Relaxed structures: KSc2NbO6

In KSc2NbO6, every Sc atom was replaced by La or Bi. Each began in the structure of KSc2NbO6, and the atoms and the lattice relaxed within its symmetry.

KSc2NbO6 (R3), relaxed in WC (SIESTA):
{"group": "R3", "cell": {"a": 5.467, "c": 14.712}, "sites": [["K", "3a", 0, 0, 0.0085], ["Nb", "3a", 0, 0, 0.4705], ["O", "9b", 0.0093, 0.3402, 0.194], ["O", "9b", 0.0285, 0.5622, 0.0389], ["Sc", "3a", 0, 0, 0.2687], ["Sc", "3a", 0, 0, 0.774]]}

KLa2NbO6 (R3), relaxed in PBEsol (VASP):
{"group": "R3", "cell": {"a": 5.98, "c": 15.421}, "sites": [["K", "3a", 0, 0, 0.9933], ["La", "3a", 0, 0, 0.2604], ["La", "3a", 0, 0, 0.7659], ["Nb", "3a", 0, 0, 0.4701], ["O", "9b", 0.0233, 0.2997, 0.5301], ["O", "9b", 0.0347, 0.7644, 0.3802]]}

KLa2NbO6 (R3), relaxed in WC (SIESTA):
{"group": "R3", "cell": {"a": 6.0, "c": 15.335}, "sites": [["K", "3a", 0, 0, 0.9925], ["La", "3a", 0, 0, 0.2584], ["La", "3a", 0, 0, 0.7635], ["Nb", "3a", 0, 0, 0.4707], ["O", "9b", 0.0274, 0.7603, 0.3804], ["O", "9b", 0.0291, 0.303, 0.5314]]}

KBi2NbO6 (R3), relaxed in PBEsol (VASP):
{"group": "R3", "cell": {"a": 5.944, "c": 15.34}, "sites": [["Bi", "3a", 0, 0, 0.2678], ["Bi", "3a", 0, 0, 0.7667], ["K", "3a", 0, 0, 0.9946], ["Nb", "3a", 0, 0, 0.4748], ["O", "9b", 0.0293, 0.2991, 0.5305], ["O", "9b", 0.0529, 0.7745, 0.3749]]}

KBi2NbO6 (R3), relaxed in LDA (Quantum ESPRESSO):
{"group": "R3", "cell": {"a": 5.889, "c": 14.985}, "sites": [["Bi", "3a", 0, 0, 0.2647], ["Bi", "3a", 0, 0, 0.7658], ["K", "3a", 0, 0, 0.9932], ["Nb", "3a", 0, 0, 0.4748], ["O", "9b", 0.0297, 0.3982, 0.1988], ["O", "9b", 0.0447, 0.7698, 0.3751]]}

KBi2NbO6 (R3), relaxed in WC (SIESTA):
{"group": "R3", "cell": {"a": 5.975, "c": 15.33}, "sites": [["Bi", "3a", 0, 0, 0.2342], ["Bi", "3a", 0, 0, 0.7354], ["K", "3a", 0, 0, 0.0064], ["Nb", "3a", 0, 0, 0.5258], ["O", "9b", 0.0637, 0.365, 0.1355], ["O", "9b", 0.1008, 0.707, 0.2904]]}
